Monoclinic Hf3TeSe2H3I3 from first principles

This crystal was derived from HfTeHI (R3m) by replacing 66.7% of the Te by Se in an ordered pattern.

HSE06+D3: hybrid DFT (VASP), gave the structure
r2SCAN+D3(BJ): meta-GGA DFT (our DFT code), relaxed for itself
SevenNet-l3i5+D3(BJ): machine-learned potential, relaxed for itself

Computing times, on virtual CPUs of a shared AMD EPYC server
Method | k-points | One run
HSE06+D3 (VASP) | 2×2×2 | not given
r2SCAN+D3(BJ) (our DFT code) | 5×5×4 | 3 min on 1 CPU
r2SCAN (VASP) | 5×5×4 | not given
HSEsol (our DFT code) | 3×3×2 | 67 s on 2 CPUs
SevenNet-l3i5+D3(BJ) | n/a | under 1 s on 1 CPU
One run is the wall time to compute the 12-atom cell from scratch, at fixed geometry with those k-points, plus any analysis of its bands, orbitals and charges, which differs between methods. Semilocal runs correct the energies, forces and stresses of HSE06+D3 (VASP) for a coarse k-mesh, and a single run's time leaves them out.

Spin-orbit coupling is left out of the properties listed below, though the crystal holds I and Te. The formation energy's elemental references include the I2 molecule. HSE06+D3 (VASP): In tests on layered crystals, this functional mostly had a layer's own lattice within 1%, but put the layers 2 to 3% too far apart. The HSE06+D3 k-mesh is coarse, which can put its gap about 0.1 eV off.

data_Hf3TeSe2H3I3
_symmetry_space_group_name_H-M 'Cm'
_symmetry_Int_Tables_number 8
_cell_length_a 6.34
_cell_length_b 10.982
_cell_length_c 7.606
_cell_angle_alpha 90
_cell_angle_beta 105.97
_cell_angle_gamma 90
loop_
_atom_site_label
_atom_site_fract_x
_atom_site_fract_y
_atom_site_fract_z
H1 0.0045 0 0.0081
H2 0.0016 0.3342 0.0075
Se1 0.2559 0.3333 0.7654
Te1 0.2451 0 0.732
I1 0.4243 0 0.2725
I2 0.4248 0.3328 0.2786
Hf1 0.1607 0.1696 0.9909
Hf2 0.6697 0 0.991

Property | HSE06+D3 | r2SCAN+D3(BJ) | SevenNet-l3i5+D3(BJ)
Band gap (eV) | 2.34 | 1.93 | n/a
Formation energy (eV/atom) | n/a | −1.096 | −1.072
Volume per atom (Å³) | 21.22 | 21.39 | 20.16
Bulk modulus (GPa) | n/a | n/a | 66
Harmonic-mean hole mass (m_e) | n/a | 0.73 | n/a

In HSE06+D3 the gap is indirect. rVV10 in our DFT code disagrees on the bulk modulus, giving 39 GPa.

At 0 K, HSE06+D3 finds no imaginary vibration at the zone centre.